Relaxed structures: Li4Tl2Al2Se3S5

In Li4Tl2Al2Se3S5, every Tl atom was replaced by Sc, Ga, In or Bi. Each began in the structure of Li4Tl2Al2Se3S5, and the atoms and the lattice relaxed within its symmetry.

Li4Bi2Al2Se3S5 (P1), held on the lattice of Li4Tl2Al2Se3S5, relaxed in PBEsol (GPAW):
16
Lattice="2.8894 2.848 -5.4861 2.918 2.838 5.4956 5.8211 -5.6997 0.0199" pbc="T T T"
Al 8.747 -0.076 -2.673
Al 2.904 0.021 -2.724
Li 5.839 -2.864 -2.607
Li 5.739 2.912 -2.631
S 7.262 -1.257 -1.461
S 4.389 1.215 -1.531
Li 5.892 -5.594 -0.064
Li 5.792 -0.026 -0.115
Bi 2.854 2.764 0.034
Se 7.094 1.281 1.526
Se 4.57 4.392 1.452
S 7.032 -4.402 1.615
Se 4.559 -1.349 1.577
S 4.308 1.696 3.94
S 7.334 -1.676 3.969
Bi 5.823 0.004 5.413
